Relaxed structures: SnSi6

One point defect at a time was put into SnSi6: Si vacancy (site 3 of 6); Si vacancy (site 6 of 6); Si interstitial. The perfect cell has 42 atoms. Its lattice was held, and the atoms relaxed.

SnSi6 (C2/m), relaxed in r2SCAN:
{"group": "C2/m", "cell": {"a": 17.26, "b": 3.955, "c": 9.704, "beta": 111.9}, "sites": [["Si", "4i", 0.004, 0.5, 0.8808], ["Si", "4i", 0.0659, 0, 0.5954], ["Si", "4i", 0.0713, 0, 0.8418], ["Si", "4i", 0.1365, 0.5, 0.2827], ["Si", "4i", 0.2024, 0, 0.2457], ["Si", "4i", 0.2135, 0, 0.0107], ["Sn", "4i", 0.1477, 0.5, 0.5566]]}

SnSi6 (C2/m), relaxed in PBEsol:
{"group": "C2/m", "cell": {"a": 17.211, "b": 3.946, "c": 9.677, "beta": 111.89}, "sites": [["Si", "4i", 0.0045, 0.5, 0.8811], ["Si", "4i", 0.066, 0, 0.5955], ["Si", "4i", 0.0714, 0, 0.842], ["Si", "4i", 0.1362, 0.5, 0.2826], ["Si", "4i", 0.2019, 0, 0.2451], ["Si", "4i", 0.2135, 0, 0.0103], ["Sn", "4i", 0.1482, 0.5, 0.557]]}

A neutral Si vacancy (site 3 of 6) in SnSi6 (C2/m), 42-atom cell, relaxed in r2SCAN:
41
Lattice="-3.6264 0 9.0006 -8.6298 -5.9318 -0.0069 8.6298 -5.9318 0.0069" pbc="T T T"
Si -4.984 -5.932 0.132
Si 3.624 -7.905 0.155
Si 3.624 -3.958 0.155
Si -0.517 -5.932 1.131
Si -0.546 -9.917 1.176
Si -0.546 -1.946 1.176
Si -1.809 -7.919 1.481
Si -1.809 -3.944 1.481
Si 6.692 -5.932 1.566
Si 2.664 -7.876 2.315
Si -6.036 -5.932 2.258
Si 2.664 -3.987 2.315
Si 1.339 -9.878 2.632
Si 1.341 -5.932 2.583
Si 1.339 -1.986 2.632
Si -2.612 -7.985 3.7
Si -2.612 -3.879 3.7
Sn -3.899 -10.264 4.018
Sn -4.177 -5.932 4.049
Sn -3.899 -1.6 4.018
Sn 0.519 -5.932 5.041
Sn 0.391 -9.991 5.057
Sn 0.391 -1.872 5.057
Si -10.065 -5.932 5.332
Si -1.043 -7.917 5.425
Si -1.043 -3.947 5.425
Si -4.955 -9.915 6.453
Si -4.988 -5.932 6.507
Si -4.955 -1.949 6.453
Si -6.265 -7.909 6.782
Si 2.39 -5.932 6.828
Si -6.265 -3.954 6.782
Si -1.863 -7.922 7.65
Si -10.488 -5.932 7.651
Si -1.863 -3.942 7.65
Si -3.183 -9.9 8.018
Si -3.149 -5.932 7.986
Si -3.183 -1.963 8.018
Si -7.274 -7.924 8.932
Si 1.345 -5.932 8.936
Si -7.274 -3.939 8.932

A neutral Si vacancy (site 3 of 6) in SnSi6 (C2/m), 42-atom cell, relaxed in PBEsol:
41
Lattice="-3.6154 0 8.9758 -8.6054 -5.9183 -0.0076 8.6054 -5.9183 0.0076" pbc="T T T"
Si -4.988 -5.918 0.09
Si 3.628 -7.881 0.161
Si 3.628 -3.955 0.161
Si -0.498 -5.918 1.128
Si -0.559 -9.9 1.184
Si -0.559 -1.936 1.184
Si -1.8 -7.889 1.475
Si -1.8 -3.947 1.475
Si 6.658 -5.918 1.656
Si -6.042 -5.918 2.219
Si 2.687 -7.857 2.329
Si 2.687 -3.98 2.329
Si 1.334 -9.845 2.621
Si 1.36 -5.918 2.59
Si 1.334 -1.992 2.621
Si -2.604 -7.919 3.691
Si -2.604 -3.917 3.691
Sn -3.816 -10.211 4.008
Sn -4.2 -5.918 4.026
Sn -3.816 -1.625 4.008
Sn 0.362 -9.991 5.031
Sn 0.362 -1.845 5.031
Sn 0.551 -5.918 5.052
Si -10.153 -5.918 5.226
Si -1.037 -7.889 5.415
Si -1.037 -3.948 5.415
Si -4.936 -9.87 6.414
Si -4.936 -1.966 6.414
Si -4.981 -5.918 6.49
Si -6.265 -7.885 6.759
Si 2.425 -5.918 6.826
Si -6.265 -3.951 6.759
Si -1.852 -7.906 7.641
Si -10.494 -5.918 7.585
Si -1.852 -3.93 7.641
Si -3.186 -9.871 8
Si -3.129 -5.918 7.96
Si -3.186 -1.966 8
Si -7.258 -7.901 8.91
Si 1.369 -5.918 8.939
Si -7.258 -3.935 8.91

A neutral Si vacancy (site 6 of 6) in SnSi6 (C2/m), 42-atom cell, relaxed in r2SCAN:
41
Lattice="-3.6264 0 9.0006 -8.6298 -5.9318 -0.0069 8.6298 -5.9318 0.0069" pbc="T T T"
Si 3.644 -7.905 0.101
Si -4.964 -5.932 0.078
Si 3.644 -3.958 0.101
Si -0.526 -9.917 1.122
Si -0.497 -5.932 1.077
Si -0.526 -1.946 1.122
Si -1.789 -7.919 1.427
Si -1.789 -3.944 1.427
Si 6.712 -5.932 1.511
Si -6.016 -5.932 2.203
Si 2.683 -7.876 2.261
Si 2.683 -3.987 2.261
Si 1.36 -5.932 2.529
Si 1.358 -9.878 2.578
Si 1.358 -1.986 2.578
Si -2.593 -7.985 3.646
Si -2.593 -3.879 3.646
Sn -3.88 -10.264 3.964
Sn -4.157 -5.932 3.995
Sn -3.88 -1.6 3.964
Sn 0.411 -9.991 5.003
Sn 0.538 -5.932 4.987
Sn 0.411 -1.872 5.003
Si -10.045 -5.932 5.278
Si -1.024 -7.917 5.37
Si -1.024 -3.946 5.37
Si -4.935 -9.915 6.399
Si -4.935 -1.949 6.399
Si -4.968 -5.932 6.453
Si -6.245 -7.909 6.728
Si -6.245 -3.954 6.728
Si 2.41 -5.932 6.774
Si -1.844 -7.922 7.596
Si -10.469 -5.932 7.597
Si -1.844 -3.942 7.596
Si -3.129 -5.932 7.932
Si -3.163 -9.9 7.963
Si -3.163 -1.963 7.963
Si -7.254 -7.925 8.878
Si 1.364 -5.932 8.882
Si -7.254 -3.939 8.878

A neutral Si vacancy (site 6 of 6) in SnSi6 (C2/m), 42-atom cell, relaxed in PBEsol:
41
Lattice="-3.6154 0 8.9758 -8.6054 -5.9183 -0.0076 8.6054 -5.9183 0.0076" pbc="T T T"
Si -4.97 -5.918 0.035
Si 3.648 -7.881 0.107
Si 3.648 -3.955 0.107
Si -0.54 -9.9 1.129
Si -0.478 -5.918 1.074
Si -0.54 -1.936 1.129
Si -1.781 -7.889 1.421
Si -1.781 -3.948 1.421
Si 6.679 -5.918 1.604
Si -6.024 -5.918 2.164
Si 2.707 -7.856 2.276
Si 2.707 -3.98 2.276
Si 1.38 -5.918 2.536
Si 1.353 -9.844 2.567
Si 1.353 -1.992 2.567
Si -2.585 -7.918 3.637
Si -2.585 -3.919 3.637
Sn -3.796 -10.21 3.955
Sn -4.181 -5.918 3.972
Sn -3.796 -1.627 3.955
Sn 0.38 -9.991 4.977
Sn 0.571 -5.918 4.999
Sn 0.38 -1.846 4.977
Si -10.135 -5.918 5.17
Si -1.018 -7.888 5.361
Si -1.018 -3.948 5.361
Si -4.916 -9.869 6.36
Si -4.962 -5.918 6.437
Si -4.916 -1.967 6.36
Si -6.246 -7.885 6.705
Si -6.246 -3.952 6.705
Si 2.445 -5.918 6.772
Si -10.476 -5.918 7.53
Si -1.832 -7.906 7.587
Si -1.832 -3.93 7.587
Si -3.166 -9.87 7.946
Si -3.11 -5.918 7.906
Si -3.166 -1.966 7.946
Si -7.238 -7.901 8.856
Si 1.39 -5.918 8.885
Si -7.238 -3.936 8.856

A neutral Si interstitial in SnSi6 (C2/m), 42-atom cell, relaxed in r2SCAN:
43
Lattice="-3.6264 0 9.0006 -8.6298 -5.9318 -0.0069 8.6298 -5.9318 0.0069" pbc="T T T"
Si 5.004 -5.923 0.033
Si 3.651 -7.877 0.087
Si -4.961 -5.904 0.11
Si 3.655 -3.973 0.172
Si -0.584 -5.905 0.964
Si -0.497 -9.853 1.062
Si -0.491 -1.965 1.112
Si -1.83 -7.9 1.395
Si -1.826 -3.919 1.42
Si 6.865 -5.912 1.494
Si 2.574 -7.852 2.201
Si -6.056 -5.893 2.19
Si 2.539 -3.955 2.26
Si 1.327 -9.844 2.533
Si 1.189 -5.897 2.468
Si 1.336 -1.948 2.571
Si -2.717 -7.932 3.579
Si 6.059 -5.935 3.701
Si -2.596 -3.974 3.665
Sn -4.21 -9.949 4.011
Sn -4.219 -5.921 3.977
Sn -4.164 -1.968 4.006
Si -0.675 -5.77 4.118
Sn 0.545 -9.839 5.013
Sn 1.534 -6.912 5.035
Sn 0.578 -1.964 5.034
Si -1.135 -7.834 5.285
Si -9.638 -5.926 5.411
Si -1.008 -3.908 5.415
Si -4.983 -5.913 6.44
Si -4.905 -9.839 6.498
Si -4.802 -1.977 6.578
Si -6.217 -7.9 6.823
Si -6.192 -3.91 6.814
Si 2.625 -5.889 7.08
Si -1.795 -7.837 7.562
Si -10.422 -5.904 7.617
Si -1.767 -3.983 7.638
Si -3.066 -9.834 7.934
Si -3.141 -5.908 7.875
Si -2.999 -1.992 8.028
Si -7.299 -7.911 8.915
Si -7.276 -3.918 8.904

A neutral Si interstitial in SnSi6 (C2/m), 42-atom cell, relaxed in PBEsol:
43
Lattice="-3.6154 0 8.9758 -8.6054 -5.9183 -0.0076 8.6054 -5.9183 0.0076" pbc="T T T"
Si 4.982 -5.905 0.048
Si 3.652 -7.865 0.095
Si -4.94 -5.893 0.106
Si 3.647 -3.958 0.164
Si -0.586 -5.889 0.968
Si -0.499 -9.837 1.057
Si -0.493 -1.966 1.098
Si -1.815 -7.883 1.392
Si -1.822 -3.909 1.426
Si 6.851 -5.901 1.487
Si 2.559 -7.836 2.19
Si -6.042 -5.879 2.177
Si 2.54 -3.938 2.247
Si 1.32 -9.823 2.531
Si 1.207 -5.883 2.459
Si 1.332 -1.943 2.557
Si -2.675 -7.873 3.584
Si 6.051 -5.898 3.693
Si -2.616 -3.903 3.659
Sn -4.19 -9.892 4.002
Sn -4.21 -5.877 3.968
Si -0.801 -5.827 3.986
Sn -4.185 -1.908 4.007
Sn 0.552 -9.873 5.007
Sn 1.479 -6.829 5.018
Sn 0.59 -2.016 5.02
Si -1.088 -7.867 5.308
Si -9.603 -5.968 5.401
Si -0.985 -3.978 5.377
Si -4.967 -5.889 6.427
Si -4.878 -9.799 6.488
Si -4.801 -1.954 6.562
Si -6.19 -7.873 6.815
Si -6.169 -3.888 6.797
Si 2.622 -5.854 7.077
Si -1.782 -7.824 7.562
Si -10.389 -5.896 7.6
Si -1.756 -3.983 7.601
Si -3.041 -9.816 7.921
Si -3.122 -5.896 7.857
Si -2.981 -1.992 7.996
Si -7.277 -7.893 8.897
Si -7.252 -3.913 8.883
